Relaxed structures: Rb5Cl3Br2

Biaxial strain was applied to Rb5Cl3Br2 in the (001) plane. Positive strain is tensile. Indices refer to the conventional cell of the ordered crystal (Immm). On the cubic axes of the simpler crystal in which Cl and Br aren't told apart, (001) is of the type {110}. The atoms and the rest of the lattice relaxed, so that the only stress is the imposed one.

Rb5Cl3Br2 (Immm), -0.5% biaxial strain in the (001) plane, relaxed in PBEsol (GPAW):
{"group": "Immm", "cell": {"a": 4.67, "b": 6.637, "c": 23.66}, "sites": [["Br", "4j", 0, 0.5, 0.1999], ["Cl", "2d", 0, 0.5, 0], ["Cl", "4j", 0, 0.5, 0.4031], ["Rb", "2a", 0, 0, 0], ["Rb", "4i", 0, 0, 0.1947], ["Rb", "4i", 0, 0, 0.4039]]}

Rb5Cl3Br2 (Immm), +0.5% biaxial strain in the (001) plane, relaxed in PBEsol (GPAW):
{"group": "Immm", "cell": {"a": 4.717, "b": 6.703, "c": 23.466}, "sites": [["Br", "4j", 0, 0.5, 0.1998], ["Cl", "2d", 0, 0.5, 0], ["Cl", "4j", 0, 0.5, 0.4031], ["Rb", "2a", 0, 0, 0], ["Rb", "4i", 0, 0, 0.1947], ["Rb", "4i", 0, 0, 0.4039]]}

Rb5Cl3Br2 (Immm), +1% biaxial strain in the (001) plane, relaxed in PBEsol (GPAW):
{"group": "Immm", "cell": {"a": 4.741, "b": 6.737, "c": 23.37}, "sites": [["Br", "4j", 0, 0.5, 0.1998], ["Cl", "2d", 0, 0.5, 0], ["Cl", "4j", 0, 0.5, 0.4031], ["Rb", "2a", 0, 0, 0], ["Rb", "4i", 0, 0, 0.1947], ["Rb", "4i", 0, 0, 0.4039]]}

Rb5Cl3Br2 (Immm), +1% biaxial strain in the (001) plane, other dimensions held, relaxed in PBEsol (GPAW):
{"group": "Immm", "cell": {"a": 4.741, "b": 6.737, "c": 23.563}, "sites": [["Br", "4j", 0, 0.5, 0.1997], ["Cl", "2d", 0, 0.5, 0], ["Cl", "4j", 0, 0.5, 0.4031], ["Rb", "2a", 0, 0, 0], ["Rb", "4i", 0, 0, 0.1948], ["Rb", "4i", 0, 0, 0.404]]}
